Crystal record: Nb2Si4C5 (R-3m)

This crystal was built from Zr2Si4C5 (R-3m; itself made from Al4Hf2C5 by substitution) by replacing Zr by Ti, then replacing Ti by Nb.

Method
The geometry is from rVV10 (420 eV cutoff) under symmetry constraints.

Computing times, on virtual CPUs of a shared Intel Xeon (Granite Rapids) server
Method | k-points | One run
rVV10 | 12×12×12 | 2.4 min on 1 CPU
r2SCAN+SOC | 12×12×12 | 5.2 min on 4 CPUs
One run is the wall time to compute the 11-atom cell from scratch, at fixed geometry with those k-points, plus any analysis of its bands, orbitals and charges, which differs between methods.

A machine-learned potential finds that this structure, once disturbed, distorts and gains at least 147 meV per atom. The density of states is a broadened average over interpolated bands, and can be 20% or more from the value at the Fermi level itself. The formation energy's elemental references include diamond-cubic C. The geometry comes from the rVV10 functional, which tends to make lattice constants too large, by up to about 3%.

Structure
data_Nb2Si4C5
_symmetry_space_group_name_H-M 'R-3m'
_symmetry_Int_Tables_number 166
_cell_length_a 3.106
_cell_length_b 3.106
_cell_length_c 45.879
_cell_angle_alpha 90
_cell_angle_beta 90
_cell_angle_gamma 120
loop_
_atom_site_label
_atom_site_fract_x
_atom_site_fract_y
_atom_site_fract_z
C1 0 0 0.2684
C2 0 0 0
C3 0 0 0.1218
Si1 0 0 0.0808
Si2 0 0 0.196
Nb1 0 0 0.3594

Properties
Formation energy (eV/atom): rVV10 gives −0.023
Volume per atom (Å³): rVV10 gives 11.62
Density of states within 0.4 eV of E_F (states/eV per atom): rVV10 gives 0.22

It has no band gap in rVV10.